Relaxed structures: V2Ru3Zn

In V2Ru3Zn, a fraction x of the Zn atoms was replaced by In. Every composition used one cell of 12 atoms with 2 of these sites, and the atoms and the lattice relaxed.

V2Ru3Zn (P4/mmm), relaxed in SG4 (VASP):
{"group": "P4/mmm", "cell": {"a": 2.976, "c": 8.931}, "sites": [["Ru", "1c", 0.5, 0.5, 0], ["Ru", "2h", 0.5, 0.5, 0.3229], ["V", "2g", 0, 0, 0.1732], ["Zn", "1b", 0, 0, 0.5]]}

V4Ru6ZnIn (I4/mmm), relaxed in PBEsol (our DFT code):
{"group": "I4/mmm", "cell": {"a": 4.219, "c": 18.456}, "sites": [["In", "2a", 0, 0, 0], ["Ru", "4d", 0, 0.5, 0.25], ["Ru", "8g", 0, 0.5, 0.0943], ["V", "4e", 0, 0, 0.1685], ["V", "4e", 0, 0, 0.3331], ["Zn", "2b", 0, 0, 0.5]]}

V4Ru6ZnIn (I4/mmm), relaxed in SG4 (VASP):
{"group": "I4/mmm", "cell": {"a": 4.222, "c": 18.457}, "sites": [["In", "2a", 0, 0, 0], ["Ru", "4d", 0, 0.5, 0.25], ["Ru", "8g", 0, 0.5, 0.0941], ["V", "4e", 0, 0, 0.1685], ["V", "4e", 0, 0, 0.333], ["Zn", "2b", 0, 0, 0.5]]}

V4Ru6ZnIn (I4/mmm), relaxed in r2SCAN+rVV10 (our DFT code) (doubtful: the k-mesh, or the interpolation on it, may be too coarse):
{"group": "I4/mmm", "cell": {"a": 4.235, "c": 18.451}, "sites": [["In", "2a", 0, 0, 0], ["Ru", "4d", 0, 0.5, 0.25], ["Ru", "8g", 0, 0.5, 0.0941], ["V", "4e", 0, 0, 0.1678], ["V", "4e", 0, 0, 0.3341], ["Zn", "2b", 0, 0, 0.5]]}

V4Ru6ZnIn (I4/mmm), relaxed in HSE06 (our DFT code) (doubtful: the k-mesh, or the interpolation on it, may be too coarse):
{"group": "I4/mmm", "cell": {"a": 4.237, "c": 18.434}, "sites": [["In", "2a", 0, 0, 0], ["Ru", "4d", 0, 0.5, 0.25], ["Ru", "8g", 0, 0.5, 0.0959], ["V", "4e", 0, 0, 0.1671], ["V", "4e", 0, 0, 0.3345], ["Zn", "2b", 0, 0, 0.5]]}

V2Ru3In (P4/mmm), relaxed in SG4 (VASP):
{"group": "P4/mmm", "cell": {"a": 2.993, "c": 9.522}, "sites": [["In", "1b", 0, 0, 0.5], ["Ru", "1c", 0.5, 0.5, 0], ["Ru", "2h", 0.5, 0.5, 0.3007], ["V", "2g", 0, 0, 0.1572]]}
